Relaxed structures: In3GaAs4

In In3GaAs4, every As atom was replaced by P or Bi. Each began in the structure of In3GaAs4, and the atoms and the lattice relaxed within its symmetry.

In3GaBi4 (P-43m), relaxed in LDA (VASP):
{"group": "P-43m", "cell": {"a": 6.556}, "sites": [["Bi", "4e", 0.2414, 0.2414, 0.2414], ["Ga", "1a", 0, 0, 0], ["In", "3c", 0, 0.5, 0.5]]}

In3GaP4 (P-43m), held on the lattice of In3GaAs4, relaxed in LDA (VASP):
{"group": "P-43m", "cell": {"a": 5.932}, "sites": [["Ga", "1a", 0, 0, 0], ["In", "3c", 0, 0.5, 0.5], ["P", "4e", 0.2397, 0.2397, 0.2397]]}
